Crystal record: Cd2SnMgS4 (Pmm2)

This crystal was modelled from Cd2SnZnO4 (Pmm2; itself made from SnO by substitution) by replacing Zn by Mg, then replacing O by S.

We optimised the atoms and lattice with plane-wave PBE in VASP, keeping the symmetry. We then ran the hybrid PBE0@PBE (GPAW), r2SCAN+rVV10 (VASP) and PBEsol (GPAW) on the result.

Computing times, on virtual CPUs of a shared server
Method | k-points | One run
PBE (VASP) | 6×3×5 | not given
PBEsol (GPAW) | 6×3×5 | 4.4 min on 2 CPUs
r2SCAN+rVV10 (VASP) | 6×3×5 | not given
PBE0@PBE (GPAW) | 4×2×3 | 3.9 min on 4 CPUs
One run is the wall time to compute the 8-atom cell from scratch, at fixed geometry with those k-points, plus any analysis of its bands, orbitals and charges, which differs between methods.

The PBE0@PBE k-mesh misses a band edge, which was reached by a step of 0.13 eV along the PBE bands. The formation energy's elemental references include the S8 molecule.

Band gap (eV): PBE gives 1.19, PBE0@PBE gives 2.56, r2SCAN+rVV10 gives 1.43, PBEsol gives 1.09
Formation energy (eV/atom): PBE gives −0.679
Volume per atom (Å³): PBE gives 29.22
Harmonic-mean electron mass (m_e): PBE gives 0.393
Harmonic-mean hole mass (m_e): PBE gives 0.89

In PBE the gap is indirect; the valence edge is mainly S p; the conduction edge is mainly Cd s and S p. The machine-learned potential MACE-MPA-0+D3(BJ) has no result, as it relaxes the crystal to another structure.

The crystal is orthorhombic, Pmm2 (No. 25), with a = 4.147 Å, b = 9.382 Å, c = 6.009 Å. Its sites are S 1c (1/2, 0, 0.772), 2g (0, 0.297, 0.986), 1d (1/2, 1/2, 0.462); Mg 1b (0, 1/2, 0.237); Cd 2h (1/2, 0.294, 0.746); Sn 1a (0, 0, 0.065). Mg has 4 S at 2.43 to 2.47 Å; Cd has 4 S at 2.52 to 2.76 Å; Sn has 4 S at 2.72 to 2.83 Å.